Relaxed structures: HgMg4Te5

Films of HgMg4Te5 with (100) faces were cut to different thicknesses. Each has the bulk's composition, and bare surfaces. Indices refer to the conventional cell of the ordered crystal (I-4). On the cubic axes of the simpler crystal in which Mg and Hg aren't told apart, (100) is of the type {310}. The in-plane lattice was held at the bulk's, and all atoms relaxed.

The (100) surface of HgMg4Te5 (I-4), 5.1 Å film, relaxed in r2SCAN (VASP):
10
Lattice="6.4834 0 0 0 10.2496 0 0 0 17.1299" pbc="T T F"
Te 1.427 6.462 6.43
Te 5.128 2.889 7.299
Mg 0.046 8.396 7.751
Mg 2.974 7.596 8.323
Te 1.92 0 8.565
Hg 0.001 5.125 8.565
Mg 2.974 2.653 8.807
Mg 0.046 1.854 9.379
Te 5.128 7.361 9.831
Te 1.427 3.788 10.7

The (100) surface of HgMg4Te5 (I-4), 5.1 Å film, relaxed in PBEsol (VASP):
10
Lattice="6.4552 0 0 0 10.206 0 0 0 17.1299" pbc="T T F"
Te 1.412 6.414 6.437
Te 5.129 2.893 7.284
Mg 0.037 8.372 7.745
Mg 2.945 7.518 8.364
Te 1.936 0 8.565
Hg 0 5.103 8.565
Mg 2.945 2.689 8.766
Mg 0.037 1.834 9.385
Te 5.129 7.313 9.846
Te 1.412 3.792 10.693

The (100) surface of HgMg4Te5 (I-4), 10.2 Å film, relaxed in r2SCAN (VASP):
20
Lattice="6.4834 0 0 0 10.2496 0 0 0 22.229" pbc="T T F"
Te 1.478 5.905 6.472
Te 4.851 3.041 7.369
Mg 1.145 3.346 7.755
Hg 5.604 5.642 7.989
Mg 2.5 7.915 7.997
Te 1.678 0.269 8.453
Mg 3.639 1.99 9.65
Te 4.656 7.544 9.732
Te 1.829 4.022 10.418
Mg 0.174 9.491 10.563
Mg 3.416 5.883 11.666
Te 5.07 1.103 11.812
Te 1.415 7.83 12.497
Mg 0.397 3.135 12.579
Te 4.92 4.856 13.776
Mg 5.742 7.459 14.232
Hg 2.362 9.732 14.24
Mg 4.387 1.779 14.474
Te 1.61 2.084 14.86
Te 4.719 9.469 15.757

The (100) surface of HgMg4Te5 (I-4), 10.2 Å film, relaxed in PBEsol (VASP):
20
Lattice="6.4552 0 0 0 10.206 0 0 0 22.229" pbc="T T F"
Te 1.462 5.861 6.485
Te 4.796 3.073 7.387
Mg 1.153 3.283 7.729
Hg 5.615 5.633 8.051
Mg 2.471 7.837 8.065
Te 1.688 0.282 8.437
Mg 3.62 2.007 9.669
Te 4.655 7.526 9.776
Te 1.774 4.035 10.391
Mg 0.201 9.493 10.563
Mg 3.428 5.816 11.666
Te 5.001 1.068 11.838
Te 1.427 7.783 12.453
Mg 0.393 3.096 12.56
Te 4.915 4.821 13.792
Mg 5.698 7.472 14.164
Hg 2.388 9.676 14.178
Mg 4.38 1.82 14.5
Te 1.569 2.03 14.842
Te 4.689 9.448 15.744

The (100) surface of HgMg4Te5 (I-4), 15.3 Å film, relaxed in r2SCAN (VASP):
30
Lattice="6.4834 0 0 0 10.2496 0 0 0 27.3282" pbc="T T F"
Te 1.632 6.509 5.917
Hg 6.263 5.176 7.249
Te 4.64 2.972 7.364
Mg 2.758 7.853 7.908
Te 1.754 0.104 8.685
Mg 0.077 2.227 9.077
Te 4.936 7.161 9.455
Mg 3.348 2.186 9.699
Te 1.57 4.155 10.548
Mg 0.021 9.177 10.547
Mg 3.423 6.117 11.492
Te 5.066 1.091 11.638
Te 1.702 8.096 12.545
Mg 0.145 3.159 12.713
Hg 3.105 0 13.664
Te 4.89 5.125 13.664
Mg 0.145 7.091 14.615
Te 1.702 2.153 14.784
Te 5.066 9.159 15.691
Mg 3.423 4.132 15.836
Mg 0.021 1.073 16.781
Te 1.57 6.095 16.781
Mg 3.348 8.064 17.629
Te 4.936 3.089 17.873
Mg 0.077 8.023 18.251
Te 1.754 10.145 18.643
Mg 2.758 2.397 19.42
Te 4.64 7.277 19.964
Hg 6.263 5.073 20.079
Te 1.632 3.74 21.412

The (100) surface of HgMg4Te5 (I-4), 15.3 Å film, relaxed in PBEsol (VASP):
30
Lattice="6.4552 0 0 0 10.206 0 0 0 27.3282" pbc="T T F"
Te 1.679 6.275 6.046
Te 4.534 3.055 7.413
Hg 6.174 5.266 7.517
Mg 2.711 7.801 7.941
Te 1.778 0.128 8.698
Mg 0.076 2.248 8.994
Te 4.925 7.172 9.484
Mg 3.329 2.225 9.761
Te 1.503 4.186 10.544
Mg 0.067 9.178 10.577
Mg 3.403 6.08 11.499
Te 5.045 1.093 11.667
Te 1.736 8.088 12.554
Mg 0.162 3.145 12.735
Hg 3.197 0 13.664
Te 4.864 5.103 13.664
Mg 0.162 7.061 14.593
Te 1.736 2.118 14.774
Te 5.045 9.113 15.661
Mg 3.403 4.126 15.829
Mg 0.067 1.028 16.751
Te 1.503 6.02 16.784
Mg 3.329 7.981 17.567
Te 4.925 3.034 17.844
Mg 0.076 7.958 18.334
Te 1.778 10.078 18.63
Mg 2.711 2.405 19.387
Hg 6.174 4.94 19.811
Te 4.534 7.151 19.915
Te 1.679 3.931 21.282

The (100) surface of HgMg4Te5 (I-4), 20.4 Å film, relaxed in r2SCAN (VASP):
40
Lattice="6.4834 0 0 0 10.2496 0 0 0 32.4273" pbc="T T F"
Te 1.478 5.881 6.477
Te 4.796 3.035 7.39
Mg 1.079 3.371 7.85
Hg 5.549 5.648 7.903
Mg 2.466 7.978 7.904
Te 1.606 0.31 8.388
Te 4.642 7.594 9.597
Mg 3.547 1.985 9.652
Te 1.747 4.001 10.547
Mg 0.14 9.486 10.502
Mg 3.278 6.107 11.554
Te 4.99 1.032 11.773
Te 1.596 8.151 12.523
Mg 0.124 3.108 12.63
Te 4.921 5.139 13.601
Hg 3.219 10.148 13.74
Mg 0.012 7.201 14.628
Te 1.659 2.074 14.726
Mg 3.323 4.104 15.664
Te 4.937 9.19 15.806
Te 1.696 6.185 16.621
Mg 0.081 1.021 16.763
Te 4.901 3.051 17.701
Mg 3.254 8.173 17.8
Hg 6.46 5.226 18.687
Te 1.679 10.235 18.826
Mg 3.366 2.017 19.798
Te 4.838 7.223 19.904
Te 1.748 4.093 20.654
Mg 0.037 9.268 20.873
Te 4.989 1.124 21.881
Mg 3.381 5.888 21.925
Mg 0.305 3.14 22.775
Te 1.4 7.781 22.83
Te 4.848 4.815 24.039
Mg 5.708 7.397 24.524
Hg 2.307 9.727 24.525
Mg 4.321 1.754 24.577
Te 1.554 2.09 25.037
Te 4.72 9.494 25.951

The (100) surface of HgMg4Te5 (I-4), 20.4 Å film, relaxed in PBEsol (VASP):
40
Lattice="6.4552 0 0 0 10.206 0 0 0 32.4273" pbc="T T F"
Te 1.457 5.834 6.504
Te 4.743 3.054 7.433
Mg 1.09 3.322 7.857
Hg 5.553 5.629 7.984
Mg 2.437 7.908 7.968
Te 1.615 0.323 8.398
Te 4.636 7.584 9.641
Mg 3.537 1.987 9.701
Mg 0.164 9.48 10.524
Te 1.713 3.996 10.553
Mg 3.273 6.069 11.566
Te 4.958 1.016 11.825
Te 1.602 8.119 12.531
Mg 0.128 3.096 12.648
Te 4.897 5.114 13.617
Hg 3.198 10.086 13.759
Mg 0.004 7.185 14.623
Te 1.662 2.047 14.725
Mg 3.302 4.082 15.67
Te 4.898 9.154 15.812
Te 1.67 6.155 16.616
Mg 0.075 1.021 16.757
Te 4.89 3.056 17.702
Mg 3.232 8.124 17.804
Hg 6.426 5.223 18.668
Te 1.67 10.195 18.81
Mg 3.355 2.007 19.779
Te 4.83 7.19 19.896
Te 1.731 4.087 20.602
Mg 0.046 9.241 20.862
Te 4.941 1.107 21.875
Mg 3.392 5.829 21.903
Mg 0.31 3.116 22.726
Te 1.408 7.725 22.786
Te 4.842 4.78 24.029
Hg 2.326 9.68 24.443
Mg 5.664 7.401 24.459
Mg 4.318 1.781 24.57
Te 1.515 2.049 24.994
Te 4.685 9.475 25.923
